Relaxed structures: LaOI

One point defect at a time was put into LaOI: I vacancy; La vacancy; H interstitial. The perfect cell has 24 atoms. Its lattice was held, and the atoms relaxed.

LaOI (P4/nmm), relaxed in LDA (CP2K):
{"group": "P4/nmm", "origin": 2, "cell": {"a": 4.102, "c": 8.934}, "sites": [["I", "2c", 0.25, 0.25, 0.6624], ["La", "2c", 0.25, 0.25, 0.1326], ["O", "2a", 0.25, 0.75, 0]]}

A neutral I vacancy in LaOI (P4/nmm), 24-atom cell, spin-polarized, relaxed in PBE+D3(BJ) (VASP):
{"group": "I4mm", "cell": {"a": 8.278, "c": 17.969}, "sites": [["I", "2a", 0, 0, 0.8302], ["I", "4b", 0, 0.5, 0.3297], ["I", "8c", 0.2483, 0.2483, 0.1707], ["La", "2a", 0, 0, 0.0661], ["La", "2a", 0, 0, 0.5648], ["La", "4b", 0, 0.5, 0.0664], ["La", "8c", 0.25, 0.25, 0.4336], ["O", "8d", 0, 0.25, 0.9998], ["O", "8d", 0, 0.2509, 0.4999]]}

A neutral I vacancy in LaOI (P4/nmm), 24-atom cell, spin-polarized, relaxed in LDA (CP2K):
{"group": "I4mm", "cell": {"a": 8.203, "c": 17.868}, "sites": [["I", "2a", 0, 0, 0.8312], ["I", "4b", 0, 0.5, 0.3306], ["I", "8c", 0.2492, 0.2492, 0.1694], ["La", "2a", 0, 0, 0.0664], ["La", "2a", 0, 0, 0.5647], ["La", "4b", 0, 0.5, 0.0665], ["La", "8c", 0.2497, 0.2497, 0.9338], ["O", "8d", 0, 0.2498, 0.0001], ["O", "8d", 0, 0.2513, 0.4999]]}

A neutral La vacancy in LaOI (P4/nmm), 24-atom cell, spin-polarized, relaxed in PBE+D3(BJ) (VASP):
{"group": "I4mm", "cell": {"a": 8.278, "c": 17.969}, "sites": [["I", "2a", 0, 0, 0.4207], ["I", "2a", 0, 0, 0.9297], ["I", "4b", 0, 0.5, 0.4289], ["I", "8c", 0.246, 0.246, 0.5742], ["La", "2a", 0, 0, 0.1797], ["La", "4b", 0, 0.5, 0.1844], ["La", "8c", 0.247, 0.247, 0.8113], ["O", "8d", 0, 0.2441, 0.2448], ["O", "8d", 0, 0.2772, 0.7596]]}

A neutral H interstitial in LaOI (P4/nmm), 24-atom cell, relaxed in PBE+D3(BJ) (VASP):
25
Lattice="0 8.2776 0 -8.2776 0 0 4.1388 4.1388 8.9845" pbc="T T T"
O -2.151 6.208 0.099
H -2.841 6.208 0.827
La -6.152 4.135 1.146
La -6.152 8.281 1.146
La -1.992 3.977 1.259
La -1.992 8.439 1.259
I -4.122 2.069 3.035
I -4.069 6.208 2.977
I 0.046 6.208 2.999
I 0.095 2.069 3.055
I -2.068 4.143 5.873
I 2.103 4.122 5.919
I -2.068 8.273 5.873
I 2.103 8.294 5.919
La -0.072 10.347 7.615
La -4.091 6.208 7.714
La 0.029 6.208 7.73
La -4.088 10.347 7.748
O 0.048 4.134 8.942
O -2.04 6.208 8.93
O 2.122 6.208 8.945
O 0.048 8.283 8.942
O -2.038 10.347 8.907
O -4.128 4.131 8.954
O -4.128 8.286 8.954

A neutral H interstitial in LaOI (P4/nmm), 24-atom cell, relaxed in LDA (CP2K):
25
Lattice="0 8.2034 0 -8.2034 0 0 4.1017 4.1017 8.9338" pbc="T T T"
O -2.119 6.153 0.081
H -2.829 6.153 0.802
La -6.097 4.1 1.134
La -6.097 8.205 1.134
La -1.976 3.938 1.245
La -1.976 8.367 1.245
I -4.013 6.153 2.943
I -4.082 2.051 3.006
I 0.087 2.051 3.034
I 0.044 6.153 2.959
I -2.053 4.101 5.863
I 2.085 4.084 5.899
I -2.053 8.204 5.863
I 2.085 8.221 5.899
La -0.067 10.254 7.585
La -4.054 6.153 7.676
La 0.03 6.153 7.691
La -4.069 10.254 7.728
O -4.089 4.099 8.911
O 0.056 4.092 8.899
O -2.016 6.153 8.884
O 2.094 6.153 8.863
O -4.089 8.206 8.911
O 0.056 8.213 8.899
O -2.026 10.254 8.854
